Relaxed structures: B23SiAs4

A second Si atom was put on B sites at different distances from the first, in Si-doped B6As. All runs used one cell of 28 atoms, in which the atoms and the lattice relaxed.

B23SiAs4 (Cm), relaxed in r2SCAN (VASP):
{"group": "Cm", "cell": {"a": 10.774, "b": 6.154, "c": 8.793, "beta": 112.73}, "sites": [["As", "2a", 0.1949, 0.5, 0.0917], ["As", "2a", 0.201, 0, 0.5921], ["As", "2a", 0.2953, 0, 0.8968], ["As", "2a", 0.3046, 0.5, 0.4057], ["B", "2a", 0.1296, 0, 0.9485], ["B", "2a", 0.1404, 0.5, 0.4599], ["B", "2a", 0.1642, 0.5, 0.6774], ["B", "2a", 0.3365, 0.5, 0.8204], ["B", "2a", 0.3591, 0, 0.3409], ["B", "2a", 0.3596, 0.5, 0.0395], ["B", "2a", 0.3709, 0, 0.5492], ["B", "4b", 0.0104, 0.3446, 0.6794], ["B", "4b", 0.0802, 0.2341, 0.0306], ["B", "4b", 0.0928, 0.2735, 0.543], ["B", "4b", 0.4057, 0.2715, 0.9543], ["B", "4b", 0.418, 0.229, 0.4658], ["B", "4b", 0.4898, 0.3448, 0.8192], ["B", "4b", 0.4947, 0.3312, 0.1706], ["B", "4b", 0.4963, 0.1523, 0.3265], ["Si", "2a", 0.1678, 0, 0.1992]]}

B23SiAs4 (Cm), relaxed in PBEsol (GPAW):
{"group": "Cm", "cell": {"a": 10.772, "b": 6.14, "c": 8.736, "beta": 112.82}, "sites": [["As", "2a", 0.1948, 0.5, 0.0927], ["As", "2a", 0.2007, 0, 0.5886], ["As", "2a", 0.2946, 0, 0.8964], ["As", "2a", 0.3043, 0.5, 0.4046], ["B", "2a", 0.1295, 0, 0.9495], ["B", "2a", 0.1401, 0.5, 0.4593], ["B", "2a", 0.1646, 0.5, 0.6774], ["B", "2a", 0.3368, 0.5, 0.8193], ["B", "2a", 0.3593, 0.5, 0.039], ["B", "2a", 0.3603, 0, 0.3407], ["B", "2a", 0.3721, 0, 0.5497], ["B", "4b", 0.0115, 0.345, 0.6803], ["B", "4b", 0.0798, 0.2329, 0.0315], ["B", "4b", 0.0929, 0.2737, 0.5427], ["B", "4b", 0.4053, 0.2715, 0.9537], ["B", "4b", 0.4186, 0.2288, 0.4658], ["B", "4b", 0.4898, 0.3453, 0.8192], ["B", "4b", 0.4936, 0.3309, 0.17], ["B", "4b", 0.4961, 0.1517, 0.3257], ["Si", "2a", 0.1677, 0, 0.2051]]}

B11SiAs2 (C2/m), close pair, relaxed in r2SCAN (VASP):
{"group": "C2/m", "cell": {"a": 11.171, "b": 6.166, "c": 8.642, "beta": 111.81}, "sites": [["As", "4i", 0.0518, 0, 0.7046], ["As", "4i", 0.0596, 0.5, 0.1546], ["B", "4i", 0.084, 0.5, 0.5708], ["B", "4i", 0.103, 0.5, 0.7879], ["B", "4i", 0.1318, 0, 0.3047], ["B", "8j", 0.1533, 0.2713, 0.7057], ["B", "8j", 0.1748, 0.2249, 0.2138], ["B", "8j", 0.2365, 0.3386, 0.9176], ["B", "8j", 0.2374, 0.3452, 0.5688], ["Si", "4i", 0.1023, 0, 0.0136]]}

B11SiAs2 (C2/m), close pair, relaxed in PBEsol (GPAW):
{"group": "C2/m", "cell": {"a": 11.149, "b": 6.143, "c": 8.594, "beta": 111.91}, "sites": [["As", "4i", 0.0497, 0, 0.6974], ["As", "4i", 0.0603, 0.5, 0.1552], ["B", "4i", 0.0841, 0.5, 0.5696], ["B", "4i", 0.1022, 0.5, 0.7871], ["B", "4i", 0.1323, 0, 0.3049], ["B", "8j", 0.1531, 0.2717, 0.7047], ["B", "8j", 0.1752, 0.2245, 0.2137], ["B", "8j", 0.2357, 0.3391, 0.9174], ["B", "8j", 0.2367, 0.3458, 0.5681], ["Si", "4i", 0.1015, 0, 0.0082]]}

B11SiAs2 (Cm), middle pair, relaxed in r2SCAN (VASP):
{"group": "Cm", "cell": {"a": 11.099, "b": 6.147, "c": 8.899, "beta": 114.59}, "sites": [["As", "2a", 0.194, 0, 0.6048], ["As", "2a", 0.2041, 0.5, 0.077], ["As", "2a", 0.3039, 0, 0.9073], ["As", "2a", 0.3094, 0.5, 0.3691], ["B", "2a", 0.1255, 0.5, 0.693], ["B", "2a", 0.1394, 0, 0.9595], ["B", "2a", 0.1657, 0, 0.1764], ["B", "2a", 0.3363, 0, 0.3211], ["B", "2a", 0.3509, 0, 0.534], ["B", "2a", 0.3763, 0.5, 0.0479], ["B", "4b", 0.0148, 0.1554, 0.1815], ["B", "4b", 0.0779, 0.2703, 0.5525], ["B", "4b", 0.0928, 0.228, 0.0402], ["B", "4b", 0.4089, 0.2245, 0.4512], ["B", "4b", 0.4191, 0.2714, 0.9642], ["B", "4b", 0.4897, 0.1554, 0.6746], ["B", "4b", 0.4953, 0.1521, 0.3259], ["B", "4b", 0.4996, 0.3404, 0.8279], ["Si", "2a", 0.1755, 0.5, 0.4942], ["Si", "2a", 0.3226, 0.5, 0.7795]]}

B11SiAs2 (Cm), middle pair, relaxed in PBEsol (GPAW):
{"group": "Cm", "cell": {"a": 11.088, "b": 6.129, "c": 8.855, "beta": 114.54}, "sites": [["As", "2a", 0.1939, 0, 0.6046], ["As", "2a", 0.203, 0.5, 0.0717], ["As", "2a", 0.3046, 0, 0.9086], ["As", "2a", 0.3095, 0.5, 0.366], ["B", "2a", 0.1247, 0.5, 0.6936], ["B", "2a", 0.1397, 0, 0.9596], ["B", "2a", 0.166, 0, 0.1773], ["B", "2a", 0.3371, 0, 0.3202], ["B", "2a", 0.3501, 0, 0.5331], ["B", "2a", 0.3776, 0.5, 0.0491], ["B", "4b", 0.0158, 0.1552, 0.1828], ["B", "4b", 0.0774, 0.2705, 0.5532], ["B", "4b", 0.0931, 0.2275, 0.0407], ["B", "4b", 0.4087, 0.2243, 0.4517], ["B", "4b", 0.4201, 0.2714, 0.9653], ["B", "4b", 0.4886, 0.1553, 0.6747], ["B", "4b", 0.4947, 0.1526, 0.3262], ["B", "4b", 0.4999, 0.3413, 0.8281], ["Si", "2a", 0.175, 0.5, 0.4919], ["Si", "2a", 0.3224, 0.5, 0.7792]]}

B11SiAs2 (P1), far pair, relaxed in r2SCAN (VASP):
28
Lattice="3.0984 5.4342 -0.0789 3.1397 -5.4574 0.0993 -0.013 -3.4994 -8.1944" pbc="T T T"
B 1.42 -4.253 -7.929
B 4.761 -4.277 -7.915
B 3.111 -7.276 -7.804
As 3.088 -5.289 -7.487
B 1.008 -2.823 -6.803
B 5.162 -2.848 -6.806
Si 3.065 0.837 -6.606
B 3.996 -2.296 -5.618
B 2.14 -2.31 -5.542
B 3.088 -0.766 -5.432
As 3.134 -5.423 -4.858
B 3.055 -3.458 -4.497
B 4.534 -0.938 -4.457
B 1.676 -0.981 -4.379
Si 4.7 -2.744 -3.72
B 1.754 -2.614 -3.741
B 3.133 -0.239 -3.711
As 3.356 1.666 -3.261
B 2.144 -1.245 -2.603
B 4.033 -1.217 -2.551
B 3.06 -2.902 -2.539
B 0.943 -0.517 -1.475
B 3.113 -4.309 -1.382
B 5.264 -0.531 -1.446
As 3.115 1.856 -0.695
B 3.088 3.858 -0.462
B 1.403 0.871 -0.372
B 4.808 0.851 -0.344

B11SiAs2 (P1), far pair, relaxed in PBEsol (GPAW):
28
Lattice="3.0874 5.4311 -0.083 3.1378 -5.4595 0.1141 -0.0241 -3.4836 -8.1183" pbc="T T T"
B 4.745 -4.255 -7.829
B 1.392 -4.228 -7.842
B 3.096 -7.259 -7.729
As 3.066 -5.269 -7.41
B 0.985 -2.795 -6.741
B 5.14 -2.825 -6.743
Si 3.032 0.871 -6.497
B 3.969 -2.282 -5.576
B 2.12 -2.299 -5.49
B 3.068 -0.767 -5.379
As 3.126 -5.416 -4.82
B 3.039 -3.446 -4.459
B 4.514 -0.943 -4.415
B 1.664 -0.977 -4.329
Si 4.71 -2.759 -3.7
B 1.746 -2.608 -3.698
B 3.121 -0.249 -3.664
As 3.357 1.653 -3.186
B 2.142 -1.252 -2.566
B 3.06 -2.907 -2.518
B 4.026 -1.231 -2.523
B 0.94 -0.517 -1.463
B 3.115 -4.316 -1.376
B 5.257 -0.538 -1.433
As 3.11 1.861 -0.66
B 3.076 3.868 -0.455
B 1.394 0.87 -0.375
B 4.805 0.846 -0.348
